Relaxed structures: SiGe

Biaxial strain was applied to SiGe in the (0001) plane. Positive strain is tensile. The atoms and the rest of the lattice relaxed, so that the only stress is the imposed one.

SiGe (P-6m2), relaxed in PBE (VASP):
{"group": "P-6m2", "cell": {"a": 3.956, "c": 6.525}, "sites": [["Ge", "2h", "1/3", "2/3", 0.3079], ["Si", "2g", 0, 0, 0.1822]]}

SiGe (P-6m2), +1.2% biaxial strain in the (0001) plane, relaxed in r2SCAN (VASP):
{"group": "P-6m2", "cell": {"a": 3.952, "c": 6.434}, "sites": [["Ge", "2h", "1/3", "2/3", 0.3079], ["Si", "2g", 0, 0, 0.184]]}

SiGe (P-6m2), +1.2% biaxial strain in the (0001) plane, relaxed in PBEsol (Quantum ESPRESSO):
{"group": "P-6m2", "cell": {"a": 3.948, "c": 6.418}, "sites": [["Ge", "2h", "1/3", "2/3", 0.3077], ["Si", "2g", 0, 0, 0.1842]]}

SiGe (P-6m2), +1.2% biaxial strain in the (0001) plane, relaxed in PBE (VASP):
{"group": "P-6m2", "cell": {"a": 4.004, "c": 6.504}, "sites": [["Ge", "2h", "1/3", "2/3", 0.3069], ["Si", "2g", 0, 0, 0.1831]]}

SiGe (P-6m2), +1.2% biaxial strain in the (0001) plane, relaxed in LDA (CP2K):
{"group": "P-6m2", "cell": {"a": 3.907, "c": 6.357}, "sites": [["Ge", "2h", "1/3", "2/3", 0.3084], ["Si", "2g", 0, 0, 0.1845]]}

SiGe (P-6m2), +2.4% biaxial strain in the (0001) plane, relaxed in r2SCAN (VASP):
{"group": "P-6m2", "cell": {"a": 3.999, "c": 6.417}, "sites": [["Ge", "2h", "1/3", "2/3", 0.307], ["Si", "2g", 0, 0, 0.1847]]}

SiGe (P-6m2), +2.4% biaxial strain in the (0001) plane, relaxed in PBEsol (Quantum ESPRESSO):
{"group": "P-6m2", "cell": {"a": 3.995, "c": 6.397}, "sites": [["Ge", "2h", "1/3", "2/3", 0.3066], ["Si", "2g", 0, 0, 0.1851]]}

SiGe (P-6m2), +2.4% biaxial strain in the (0001) plane, relaxed in PBE (VASP):
{"group": "P-6m2", "cell": {"a": 4.051, "c": 6.484}, "sites": [["Ge", "2h", "1/3", "2/3", 0.3059], ["Si", "2g", 0, 0, 0.1839]]}

SiGe (P-6m2), +2.4% biaxial strain in the (0001) plane, relaxed in MS2 (GPAW):
{"group": "P-6m2", "cell": {"a": 4.007, "c": 6.404}, "sites": [["Ge", "2h", "1/3", "2/3", 0.3067], ["Si", "2g", 0, 0, 0.1847]]}

SiGe (P-6m2), +2.4% biaxial strain in the (0001) plane, relaxed in LDA (CP2K):
{"group": "P-6m2", "cell": {"a": 3.954, "c": 6.338}, "sites": [["Ge", "2h", "1/3", "2/3", 0.3074], ["Si", "2g", 0, 0, 0.1853]]}

SiGe (P-6m2), +3.6% biaxial strain in the (0001) plane, relaxed in r2SCAN (VASP):
{"group": "P-6m2", "cell": {"a": 4.046, "c": 6.401}, "sites": [["Ge", "2h", "1/3", "2/3", 0.3062], ["Si", "2g", 0, 0, 0.1854]]}

SiGe (P-6m2), +3.6% biaxial strain in the (0001) plane, relaxed in PBEsol (Quantum ESPRESSO):
{"group": "P-6m2", "cell": {"a": 4.041, "c": 6.373}, "sites": [["Ge", "2h", "1/3", "2/3", 0.3056], ["Si", "2g", 0, 0, 0.1859]]}

SiGe (P-6m2), +3.6% biaxial strain in the (0001) plane, relaxed in PBE (VASP):
{"group": "P-6m2", "cell": {"a": 4.098, "c": 6.462}, "sites": [["Ge", "2h", "1/3", "2/3", 0.305], ["Si", "2g", 0, 0, 0.1846]]}

SiGe (P-6m2), +3.6% biaxial strain in the (0001) plane, relaxed in LDA (CP2K):
{"group": "P-6m2", "cell": {"a": 4.0, "c": 6.32}, "sites": [["Ge", "2h", "1/3", "2/3", 0.3065], ["Si", "2g", 0, 0, 0.186]]}

SiGe (P-6m2), +3.6% biaxial strain in the (0001) plane, other dimensions held, relaxed in r2SCAN (VASP):
{"group": "P-6m2", "cell": {"a": 4.046, "c": 6.452}, "sites": [["Ge", "2h", "1/3", "2/3", 0.3066], ["Si", "2g", 0, 0, 0.1848]]}

SiGe (P-6m2), +3.6% biaxial strain in the (0001) plane, other dimensions held, relaxed in PBEsol (Quantum ESPRESSO):
{"group": "P-6m2", "cell": {"a": 4.041, "c": 6.439}, "sites": [["Ge", "2h", "1/3", "2/3", 0.3063], ["Si", "2g", 0, 0, 0.1851]]}

SiGe (P-6m2), +3.6% biaxial strain in the (0001) plane, other dimensions held, relaxed in PBE (VASP):
{"group": "P-6m2", "cell": {"a": 4.098, "c": 6.525}, "sites": [["Ge", "2h", "1/3", "2/3", 0.3055], ["Si", "2g", 0, 0, 0.1839]]}

SiGe (P-6m2), +3.6% biaxial strain in the (0001) plane, other dimensions held, relaxed in LDA (CP2K):
{"group": "P-6m2", "cell": {"a": 4.0, "c": 6.378}, "sites": [["Ge", "2h", "1/3", "2/3", 0.307], ["Si", "2g", 0, 0, 0.1854]]}
